Co2GaAs (P21)

The starting structure is that of CoGe (P2_13), with Ge replaced by equal parts of Ga and As in one ordered arrangement.

VASP relaxed the cell in PBE, with PBE PAW potentials (Co, Ga_d, As), a 450 eV cutoff, Gaussian smearing of 0.02 eV. A copy was also relaxed with the machine-learned potential SevenNet-l3i5.

Computing times, on virtual CPUs of a shared server
Method | k-points | One run
PBE (VASP) | 5×5×5 | 77 s on 1 CPU
SevenNet-l3i5 | n/a | under 1 s on 1 CPU
One run is the wall time to compute the 8-atom cell from scratch, at fixed geometry with those k-points, plus any analysis of its bands, orbitals and charges, which differs between methods.

The properties listed below are for a state with no moment on Co.

data_Co2GaAs
_symmetry_space_group_name_H-M 'P21'
_symmetry_Int_Tables_number 4
_cell_length_a 4.638
_cell_length_b 4.623
_cell_length_c 4.711
_cell_angle_alpha 90
_cell_angle_beta 92.86
_cell_angle_gamma 90
loop_
_atom_site_label
_atom_site_fract_x
_atom_site_fract_y
_atom_site_fract_z
Co1 0.1036 0.6316 0.1395
Co2 0.6296 0.3635 0.3762
Ga1 0.5826 0.8406 0.1514
As1 0.0965 0.1643 0.3252

Property | Method and value
Formation energy (eV/atom) | PBE gives −0.202, SevenNet-l3i5 gives −0.256
Volume per atom (Å³) | PBE gives 12.61, SevenNet-l3i5 gives 12.61
Bulk modulus (GPa) | PBE gives 142, SevenNet-l3i5 gives 153
Highest TO phonon at Γ (cm⁻¹) | PBE gives 294, SevenNet-l3i5 gives 302

It has no band gap in PBE.

At 0 K, PBE finds no imaginary vibration at the zone centre.